Magnetic moments of Gd2Co17C3 (R-3m)

The starting structure is that of Ho2Fe17C3 (R-3m), with Ho replaced by Gd, and Fe replaced by Co.

VASP relaxed the atoms and the lattice in PBE+U, with PBE PAW potentials (C, Co, Gd), a 520 eV cutoff, Gaussian smearing of 0.1 eV, U = 6 eV on Gd f and 4×4×4 k-points along the computed cell's own vectors. The spins are collinear and spin–orbit coupling is left out, so no moment has an orbital part. An atom's moment is the part within a sphere round it, so the atoms' moments needn't add up to the cell's. In a test, such moments on V to Ni lay typically 0.2 to 0.4 μB from measured ordered moments. In a test, a search of spin orders like the one below ended with antiparallel spins for three in four known antiferromagnets, and with parallel ones for seven in eight ferromagnets.

Computing times, on virtual CPUs of a shared server
Method | k-points | Work | Runs | Total CPU time
PBE+U (VASP) | 4×4×4 | 1 cell of 22 atoms, relaxed | 4 | 4.4 h
A total includes any relaxation, mostly from another method's geometry, and further runs for band edges, spin states, other properties or references, whose cells and meshes can differ.

The PBE+U formation energy is against the pure elements, each relaxed by the same method, and has no fitted corrections. In a test on known compounds, such values lay typically 0.05 eV per atom from measured enthalpies, and over 0.18 in one case of ten. It doesn't show whether the crystal is stable against other compounds.

Property | Method and value
Net spin moment of the 22-atom cell | PBE+U gives 5.87 μB
Formation energy | PBE+U gives −0.027 eV/atom
Volume | PBE+U gives 11.76 Å³ per atom

In PBE+U the state given has antiparallel spins that don't cancel, and no gap or one of under 0.1 eV. Its spins started with sizes of 2.5 μB on Co and 7 μB on Gd. The crystal was first relaxed from a start with the spin of Gd opposed to those of the 3d metals, and one other pattern of signs was then tried at that geometry. The first state is the one given. The other had parallel spins, with a net moment of 34.11 μB for this cell, and lay 10 meV per atom of Co or Gd above it. So small a difference leaves the true order open. The relaxation kept the symmetry of the atoms and their starting spins. Any distortions of under 0.02 Å were then averaged out.

The crystal is trigonal, R-3m (No. 166, hexagonal axes), with a = 8.569 Å, c = 12.207 Å. These and the sites are of the conventional cell, and the computed one has 22 atoms.

Element | Site | Position | Spin moment in PBE+U (μB)
C | 9e | 0, 1/2, 0 | −0.05
Co | 9d | 0, 1/2, 1/2 | 1.69
Co | 18f | 0, 0.2835, 0 | 1.08
Co | 18h | 0.1598, 0.3195, 0.1828 | 1.02
Co | 6c | 0, 0, 0.0942 | 1.71
Gd | 6c | 0, 0, 0.3462 | −6.96